Relaxed structures: NbN

One point defect at a time was put into NbN: N vacancy; Nb vacancy. The perfect cell has 36 atoms. Its lattice was held, and the atoms relaxed.

A neutral N vacancy in NbN (P63/mmc), 36-atom cell, relaxed in PBEsol (VASP):
{"group": "R-3m", "cell": {"a": 8.873, "c": 16.511}, "sites": [["N", "3a", 0, 0, 0], ["N", "6c", 0, 0, 0.1671], ["N", "6c", 0, 0, 0.336], ["N", "18f", 0, 0.3302, 0], ["N", "18g", 0, 0.3361, 0.5], ["Nb", "18h", 0.1072, 0.5536, 0.0847], ["Nb", "18h", 0.1107, 0.5553, 0.7505], ["Nb", "18h", 0.1109, 0.2218, 0.7491]]}

A neutral Nb vacancy in NbN (P63/mmc), 36-atom cell, relaxed in PBEsol (VASP):
{"group": "R3m", "cell": {"a": 8.873, "c": 16.511}, "sites": [["N", "9b", 0.2159, 0.4319, 0.6136], ["N", "9b", 0.2169, 0.4338, 0.4436], ["N", "9b", 0.2207, 0.1103, 0.1105], ["N", "9b", 0.2212, 0.1106, 0.612], ["N", "9b", 0.2219, 0.4437, 0.1109], ["N", "9b", 0.2219, 0.4438, 0.943], ["Nb", "3a", 0, 0, 0.1935], ["Nb", "3a", 0, 0, 0.5279], ["Nb", "9b", 0.1103, 0.2207, 0.6991], ["Nb", "9b", 0.1104, 0.2208, 0.0242], ["Nb", "9b", 0.1108, 0.2215, 0.3601], ["Nb", "18c", 0.0032, 0.3336, 0.5277]]}
